Relaxed structures: Co3Pt2Ni3

The amount of Pd in Co3Pt2Ni3 was varied, by putting it in place of one Ni atom (site 2 of 3) in cells of 32 and 16 atoms. In each cell the atoms and the lattice relaxed.

Pd substituting for Ni (site 2 of 3) in Co3Pt2Ni3 (Pmmm), 8.33% Pd, spin-polarized, relaxed in PBEsol:
{"group": "Fmmm", "cell": {"a": 7.317, "b": 14.346, "c": 14.467}, "sites": [["Co", "8c", 0, 0.25, 0.25], ["Co", "8i", 0, 0, 0.2473], ["Co", "16m", 0, 0.1257, 0.1296], ["Co", "16m", 0, 0.1262, 0.3734], ["Ni", "4b", 0, 0, 0.5], ["Ni", "8h", 0, 0.2483, 0], ["Ni", "16k", 0.25, 0.1259, 0.25], ["Ni", "16o", 0.243, 0.1256, 0.5], ["Pd", "4a", 0, 0, 0], ["Pt", "16j", 0.25, 0.25, 0.125], ["Pt", "16n", 0.243, 0, 0.3722]]}

Pd substituting for Ni (site 2 of 3) in Co3Pt2Ni3 (Pmmm), 16.7% Pd, spin-polarized, relaxed in PBEsol:
{"group": "Fmmm", "cell": {"a": 7.185, "b": 7.368, "c": 14.522}, "sites": [["Co", "8i", 0, 0, 0.2528], ["Co", "16n", 0.2492, 0, 0.3705], ["Ni", "4a", 0, 0, 0], ["Ni", "8e", 0.25, 0.25, 0], ["Ni", "8f", 0.25, 0.25, 0.25], ["Pd", "4b", 0, 0, 0.5], ["Pt", "16m", 0, 0.2424, 0.1274]]}
